Relaxed structures: Sr2TiMnO6

In Sr2TiMnO6, every Sr atom was replaced by Ca, Ba or Pb. Each began in the structure of Sr2TiMnO6, and the atoms and the lattice relaxed within its symmetry.

Ca2TiMnO6 (Fm-3m), held on the lattice of Sr2TiMnO6, spin-polarized, relaxed in PBEsol (Quantum ESPRESSO):
{"group": "Fm-3m", "cell": {"a": 7.658}, "sites": [["Ca", "8c", 0.25, 0.25, 0.25], ["Mn", "4a", 0, 0, 0], ["O", "24e", 0, 0, 0.2461], ["Ti", "4b", 0, 0, 0.5]]}
